Relaxed structures: CdZnSSe

The amount of Bi in CdZnSSe was varied, by putting it in place of one S atom (site 1 of 4) in cells of 32 and 16 atoms. In each cell the atoms and the lattice relaxed.

CdZnSSe (Pm), relaxed in r2SCAN:
{"group": "Pm", "cell": {"a": 7.028, "b": 4.059, "c": 13.453, "beta": 90.0}, "sites": [["Cd", "1a", 0.1661, 0, 0.2616], ["Cd", "1a", 0.5007, 0, 0.9891], ["Cd", "1b", 0.6665, 0.5, 0.2674], ["Cd", "1b", 0.9994, 0.5, 0.9814], ["S", "1a", 0.4967, 0, 0.335], ["S", "1b", 0.001, 0.5, 0.7929], ["S", "1b", 0.0027, 0.5, 0.3321], ["S", "1b", 0.3321, 0.5, 0.5607], ["Se", "1a", 0.1634, 0, 0.0665], ["Se", "1a", 0.4995, 0, 0.7937], ["Se", "1a", 0.8345, 0, 0.5597], ["Se", "1b", 0.67, 0.5, 0.0709], ["Zn", "1a", 0.4896, 0, 0.508], ["Zn", "1a", 0.843, 0, 0.7409], ["Zn", "1b", 0.0105, 0.5, 0.5045], ["Zn", "1b", 0.324, 0.5, 0.7356]]}

CdZnSSe (Pm), relaxed in PBEsol:
{"group": "Pm", "cell": {"a": 6.977, "b": 4.029, "c": 13.345, "beta": 90.0}, "sites": [["Cd", "1a", 0.1661, 0, 0.2617], ["Cd", "1a", 0.5007, 0, 0.9892], ["Cd", "1b", 0.6665, 0.5, 0.2674], ["Cd", "1b", 0.9996, 0.5, 0.9813], ["S", "1a", 0.4967, 0, 0.3345], ["S", "1b", 0.001, 0.5, 0.7932], ["S", "1b", 0.0026, 0.5, 0.3315], ["S", "1b", 0.3322, 0.5, 0.5606], ["Se", "1a", 0.1633, 0, 0.0665], ["Se", "1a", 0.4997, 0, 0.7938], ["Se", "1a", 0.8343, 0, 0.5595], ["Se", "1b", 0.6702, 0.5, 0.0709], ["Zn", "1a", 0.4892, 0, 0.5081], ["Zn", "1a", 0.8434, 0, 0.7415], ["Zn", "1b", 0.0108, 0.5, 0.5044], ["Zn", "1b", 0.3238, 0.5, 0.736]]}

CdZnSSe (Pm), relaxed in r2SCAN+D4:
{"group": "Pm", "cell": {"a": 6.998, "b": 4.041, "c": 13.412, "beta": 90.01}, "sites": [["Cd", "1a", 0.1661, 0, 0.2614], ["Cd", "1a", 0.5009, 0, 0.9888], ["Cd", "1b", 0.6665, 0.5, 0.2675], ["Cd", "1b", 0.9993, 0.5, 0.981], ["S", "1a", 0.4965, 0, 0.3352], ["S", "1b", 0.001, 0.5, 0.7927], ["S", "1b", 0.0027, 0.5, 0.3322], ["S", "1b", 0.3322, 0.5, 0.5608], ["Se", "1a", 0.1634, 0, 0.0665], ["Se", "1a", 0.4997, 0, 0.7936], ["Se", "1a", 0.8344, 0, 0.5597], ["Se", "1b", 0.6701, 0.5, 0.0712], ["Zn", "1a", 0.4895, 0, 0.5082], ["Zn", "1a", 0.8431, 0, 0.7409], ["Zn", "1b", 0.0106, 0.5, 0.5046], ["Zn", "1b", 0.324, 0.5, 0.7356]]}

Bi substituting for S (site 1 of 4) in CdZnSSe (Pm), 12.5% Bi, spin-polarized, relaxed in r2SCAN:
32
Lattice="-7.0624 4.0695 -0.0047 7.0624 4.0695 0.0047 -0.0089 4.0695 -13.702" pbc="T T T"
Se -5.899 8.092 -12.905
Se 1.163 8.186 -12.9
Se -2.399 6.104 -12.833
Se -2.319 10.174 -12.693
Cd 1.243 3.935 -10.294
Cd 1.243 8.274 -10.294
Cd -2.514 6.104 -10.199
Cd 4.696 6.104 -10.003
Bi 0.016 6.104 -9.075
S -3.576 8.14 -9.09
S 3.487 8.139 -9.086
S 0.015 10.174 -9.137
Zn -6.985 6.104 -6.793
Zn 3.449 4.065 -6.726
Zn 3.449 8.144 -6.726
Zn 0.09 6.104 -6.474
Se -1.193 4.025 -5.953
S -4.728 6.104 -6.006
Se -1.193 8.184 -5.953
S 2.4 6.104 -5.908
Zn -4.791 6.104 -3.637
Zn 2.322 6.104 -3.558
Zn -1.118 4.027 -3.521
Zn -1.118 8.181 -3.521
S -0.002 6.104 -2.874
S 0.019 2.035 -2.78
Se 3.528 4.046 -2.818
Se -3.535 4.093 -2.822
Cd -0.054 6.104 -0.349
Cd -0.012 2.035 -0.208
Cd 3.56 4.012 -0.199
Cd -3.502 4.127 -0.204

Bi substituting for S (site 1 of 4) in CdZnSSe (Pm), 12.5% Bi, spin-polarized, relaxed in PBEsol:
32
Lattice="-7.0065 4.0393 -0.0038 7.0065 4.0393 0.0038 -0.0073 4.0393 -13.5937" pbc="T T T"
Se -5.85 8.027 -12.804
Se 1.157 8.13 -12.8
Se -2.38 6.059 -12.725
Se -2.291 10.098 -12.595
Cd 1.229 3.9 -10.216
Cd 1.229 8.218 -10.216
Cd -2.493 6.059 -10.113
Cd 4.654 6.059 -9.929
S 0.008 10.098 -9.072
Bi 0.024 6.059 -8.999
S -3.55 8.08 -9.026
S 3.457 8.077 -9.022
Zn 3.419 4.035 -6.676
Zn -6.926 6.059 -6.744
Zn 3.419 8.083 -6.676
Zn 0.092 6.059 -6.409
S -4.689 6.059 -5.961
Se -1.185 3.993 -5.91
S 2.387 6.059 -5.862
Se -1.185 8.125 -5.91
Zn -4.756 6.059 -3.604
Zn -1.107 3.994 -3.486
Zn 2.306 6.059 -3.522
Zn -1.107 8.124 -3.486
S -0.003 6.059 -2.858
Se 3.502 4.014 -2.793
Se -3.505 4.065 -2.797
S 0.02 2.02 -2.748
Cd -0.051 6.059 -0.358
Cd -0.012 2.02 -0.199
Cd 3.535 3.98 -0.196
Cd -3.472 4.099 -0.2

Bi substituting for S (site 1 of 4) in CdZnSSe (Pm), 12.5% Bi, spin-polarized, relaxed in r2SCAN+D4:
32
Lattice="-7.0243 4.0537 -0.0036 7.0243 4.0537 0.0036 -0.0069 4.0537 -13.6618" pbc="T T T"
Se -5.868 8.059 -12.87
Se 1.157 8.156 -12.867
Se -2.387 6.081 -12.789
Se -2.304 10.134 -12.646
Cd 1.233 3.915 -10.272
Cd 1.233 8.246 -10.272
Cd -2.495 6.081 -10.167
Cd 4.667 6.081 -9.968
S -3.558 8.105 -9.06
S 3.466 8.11 -9.056
S 0.015 10.134 -9.107
Bi 0.028 6.081 -9.045
Zn -6.944 6.081 -6.772
Zn 3.431 4.049 -6.704
Zn 3.431 8.112 -6.704
Zn 0.092 6.081 -6.452
S -4.699 6.081 -5.986
Se -1.185 4.009 -5.937
S 2.393 6.081 -5.889
Se -1.185 8.152 -5.937
Zn -4.764 6.081 -3.627
Zn -1.111 4.011 -3.511
Zn 2.312 6.081 -3.546
Zn -1.111 8.15 -3.511
S -0.003 6.081 -2.871
S 0.019 2.027 -2.773
Se 3.51 4.029 -2.81
Se -3.514 4.078 -2.813
Cd -0.06 6.081 -0.357
Cd -0.015 2.027 -0.212
Cd 3.544 3.993 -0.201
Cd -3.48 4.114 -0.205

Bi substituting for S (site 1 of 4) in CdZnSSe (Pm), 25% Bi, relaxed in r2SCAN:
16
Lattice="0 -3.9734 0 -7.2618 0 -0.0271 -0.0519 0 -13.9441" pbc="T T T"
Se -6.008 0 -13.283
Se -2.429 -1.987 -13.003
Cd -5.848 0 -10.701
Cd -2.626 -1.987 -10.301
Bi -0.072 -1.987 -9.245
S -3.773 0 -9.214
Zn -3.801 0 -6.85
Zn -7.201 -1.987 -6.622
S -4.888 -1.987 -6.005
Se -1.317 0 -6.004
Zn -4.908 -1.987 -3.641
Zn -1.156 0 -3.573
S -7.243 -1.987 -2.889
Se -3.608 0 -2.891
Cd -0.064 -1.987 -0.292
Cd -3.541 0 -0.283

Bi substituting for S (site 1 of 4) in CdZnSSe (Pm), 25% Bi, relaxed in PBEsol:
16
Lattice="0 -3.9485 0 -7.186 0 -0.0302 -0.0577 0 -13.8561" pbc="T T T"
Se -5.96 0 -13.2
Se -2.416 -1.974 -12.922
Cd -5.803 0 -10.641
Cd -2.62 -1.974 -10.255
Bi -0.084 -1.974 -9.178
S -3.741 0 -9.165
Zn -3.752 0 -6.808
Zn -7.114 -1.974 -6.571
S -4.825 -1.974 -5.969
Se -1.302 0 -5.969
Zn -4.858 -1.974 -3.614
Zn -1.141 0 -3.543
S -7.165 -1.974 -2.872
Se -3.567 0 -2.872
Cd -0.064 -1.974 -0.297
Cd -3.507 0 -0.285

Bi substituting for S (site 1 of 4) in CdZnSSe (Pm), 25% Bi, relaxed in r2SCAN+D4:
16
Lattice="0 -3.9521 0 -7.2292 0 -0.0296 -0.0566 0 -13.9049" pbc="T T T"
Se -5.989 0 -13.253
Se -2.426 -1.976 -12.957
Cd -5.818 0 -10.683
Cd -2.615 -1.976 -10.269
Bi -0.068 -1.976 -9.219
S -3.762 0 -9.181
Zn -3.782 0 -6.827
Zn -7.167 -1.976 -6.607
S -4.867 -1.976 -5.986
Se -1.316 0 -5.991
Zn -4.892 -1.976 -3.63
Zn -1.155 0 -3.566
S -7.213 -1.976 -2.886
Se -3.592 0 -2.885
Cd -0.073 -1.976 -0.298
Cd -3.524 0 -0.287
